Computed properties of RuIn2 (Fddd)

RuIn2 was derived from RuAl2 (Fddd) by replacing Al by In.

How was it computed?
r2SCAN: meta-GGA DFT (our DFT code), gave the structure
PBEsol: plane-wave DFT (our DFT code), relaxed for itself
MACE-MPA-0: machine-learned potential, relaxed for itself

Computing times, on virtual CPUs of a shared Intel Xeon (Granite Rapids) server
Method | k-points | One run
r2SCAN (our DFT code) | 10×10×10 | 2.5 min on 2 CPUs
PBEsol (our DFT code) | 10×10×10 | 4.4 min on 1 CPU
SCAN (VASP) | 10×10×10 | not given
MACE-MPA-0 | n/a | under 1 s on 1 CPU
One run is the wall time to compute the 6-atom cell from scratch, at fixed geometry with those k-points, plus any analysis of its bands, orbitals and charges, which differs between methods.

The density of states is a broadened average over interpolated bands, and can be 20% or more from the value at the Fermi level itself.

Where are the atoms?
Orthorhombic, Fddd (No. 70, origin choice 1), with a = 5.218 Å, b = 8.856 Å, c = 9.503 Å
In 16f (0, 0.176, 0)
Ru 8b (0, 0, 1/2)

What does the calculation predict?
Property | r2SCAN | PBEsol | MACE-MPA-0
Formation energy (eV/atom) | −0.028 | 0.028 | 0.079
Volume per atom (Å³) | 18.30 | 17.97 | 18.65
Bulk modulus (GPa) | 130 | 133 | 112
Density of states at E_F (states/eV per atom) | 0.11 | 0.13 | n/a
Shear modulus (GPa) | 54 | 54 | 37
Debye temperature from elasticity (K) | 294 | 293 | 245
Highest phonon at Γ (cm⁻¹) | n/a | 226 | 176

It has no band gap in r2SCAN, and the states at the Fermi level are mainly Ru d.

What is known of its stability?
At 0 K, PBEsol finds no imaginary vibration at the zone centre.